Computed properties of BaSrAu4Sn4 (P4mm)

BaSrAu4Sn4 was built from SrAu2Sn2 (P4/nmm) by making a 1 + 1 superlattice of Sr and La (001) planes, then replacing La by Ba.

How was it computed?
Structure relaxed by PBEsol in the program VASP. Relaxed separately: the machine-learned potential PET-OMat-S and r2SCAN (VASP).

Computing times, on virtual CPUs of a shared AMD EPYC server
Method | k-points | One run
PBEsol (VASP) | 7×7×3 | 80 s on 6 CPUs
r2SCAN (VASP) | 7×7×3 | 79 s on 16 CPUs
TM (VASP) | 7×7×3 | 41 min on 2 CPUs
PET-OMat-S | n/a | under 1 s on 1 CPU
One run is the wall time to compute the 10-atom cell from scratch, at fixed geometry with those k-points, plus any analysis of its bands, orbitals and charges, which differs between methods.

In a related crystal, the density of states at E_F still moved on a denser k-mesh. The density of states is a broadened average over interpolated bands, and can be 20% or more from the value at the Fermi level itself. A review of the runs doubts the density of states, as the k-mesh, or the interpolation on it, may be too coarse.

Where are the atoms?
{"space_group": "P4mm (No. 99)", "abc_angstrom": [4.705, 4.705, 11.306], "angles": [90, 90, 90], "sites": [["Ba", "1b", 0.5, 0.5, 0.2432], ["Sr", "1a", 0, 0, 0.7631], ["Sn", "2c", 0, 0.5, 0.5027], ["Sn", "1b", 0.5, 0.5, 0.8705], ["Sn", "1a", 0, 0, 0.125], ["Au", "2c", 0, 0.5, 0.9967], ["Au", "1b", 0.5, 0.5, 0.6351], ["Au", "1a", 0, 0, 0.3645]]}

What does the calculation predict?
Formation energy (eV/atom): PBEsol gives −0.618, PET-OMat-S gives −0.600, r2SCAN gives −0.618
Volume per atom (Å³): PBEsol gives 25.03, PET-OMat-S gives 26.67, r2SCAN gives 25.76
Density of states at E_F (states/eV per atom): PBEsol gives 0.46, r2SCAN gives 0.43

It has no band gap in PBEsol. Local-orbital BLYP in the program SIESTA disagrees on the volume per atom, giving 29.04 Å³.

What is known of its stability?
At 0 K, PET-OMat-S finds a vibration that is very soft or unstable.